Relaxed structures: Mo3CrN4

Films of Mo3CrN4 with (11-20) faces were cut to different thicknesses. Each has the bulk's composition, and bare surfaces. The in-plane lattice was held at the bulk's, and all atoms relaxed.

The (11-20) surface of Mo3CrN4 (P-6m2), 4.2 Å film, relaxed in PBEsol (doubtful):
24
Lattice="11.0784 0 0 0 4.8304 0 0 0 15.7889" pbc="T T F"
N 4.083 3.994 6.53
N 6.995 3.994 6.53
N 1.345 0.871 6.58
N 9.733 0.871 6.58
Mo 2.705 2.409 6.66
Mo 8.373 2.409 6.66
Mo 5.539 2.598 6.667
Cr 0 2.161 6.844
Cr 0 0.019 7.894
Mo 5.539 0.013 7.894
N 4.104 1.557 7.894
N 6.974 1.557 7.894
N 1.301 3.287 7.894
N 9.778 3.287 7.894
Mo 2.713 4.816 7.894
Mo 8.366 4.816 7.894
Cr 0 2.161 8.945
Mo 2.705 2.409 9.129
Mo 8.373 2.409 9.129
Mo 5.539 2.598 9.122
N 1.345 0.871 9.208
N 9.733 0.871 9.208
N 4.083 3.994 9.259
N 6.995 3.994 9.259

The (11-20) surface of Mo3CrN4 (P-6m2), 5.6 Å film, relaxed in PBEsol (doubtful):
32
Lattice="11.0784 0 0 0 4.8304 0 0 0 17.1834" pbc="T T F"
N 4.096 3.951 6.531
N 6.983 3.951 6.531
N 1.323 0.895 6.623
N 9.756 0.895 6.623
Mo 5.539 2.501 6.588
Mo 2.691 2.41 6.722
Mo 8.387 2.41 6.722
Cr 0 2.264 6.797
N 4.215 1.567 7.85
N 6.864 1.567 7.85
Mo 2.707 4.825 7.841
Mo 5.539 4.774 7.813
Mo 8.371 4.825 7.841
Cr 0 0.065 7.867
N 1.226 3.286 7.864
N 9.853 3.286 7.864
N 1.226 0.871 9.32
N 9.853 0.871 9.32
Mo 2.707 2.41 9.343
Mo 8.371 2.41 9.343
Cr 0 2.48 9.317
N 4.215 3.983 9.333
N 6.864 3.983 9.333
Mo 5.539 2.359 9.37
Cr 0 4.679 10.387
Mo 2.691 4.825 10.461
Mo 8.387 4.825 10.461
Mo 5.539 0.086 10.596
N 1.323 3.31 10.561
N 9.756 3.31 10.561
N 4.096 1.536 10.652
N 6.983 1.536 10.652

The (11-20) surface of Mo3CrN4 (P-6m2), 7.0 Å film, relaxed in PBEsol (doubtful):
40
Lattice="11.0784 0 0 0 4.8304 0 0 0 18.5778" pbc="T T F"
N 4.113 3.957 6.494
N 6.965 3.957 6.494
N 1.317 0.893 6.632
N 9.761 0.893 6.632
Mo 5.539 2.513 6.552
Mo 2.688 2.465 6.655
Mo 8.391 2.465 6.655
Cr 0 2.219 6.78
N 4.178 1.591 7.839
N 6.901 1.591 7.839
Mo 2.7 4.791 7.809
Mo 5.539 4.81 7.799
Mo 8.379 4.791 7.809
Cr 0 0.027 7.918
N 1.227 3.235 7.911
N 9.851 3.235 7.911
N 1.256 0.816 9.289
N 9.823 0.816 9.289
Mo 2.7 2.444 9.289
Mo 5.539 2.377 9.289
Mo 8.378 2.444 9.289
Cr 0 2.458 9.289
N 4.194 4.025 9.289
N 6.884 4.025 9.289
Cr 0 0.027 10.66
N 4.178 1.591 10.739
N 6.901 1.591 10.739
N 1.227 3.235 10.667
N 9.851 3.235 10.667
Mo 2.7 4.791 10.769
Mo 5.539 4.81 10.778
Mo 8.379 4.791 10.769
Cr 0 2.219 11.798
N 1.317 0.893 11.946
N 9.761 0.893 11.946
Mo 2.688 2.465 11.922
Mo 8.391 2.465 11.922
Mo 5.539 2.513 12.026
N 4.113 3.957 12.084
N 6.965 3.957 12.084
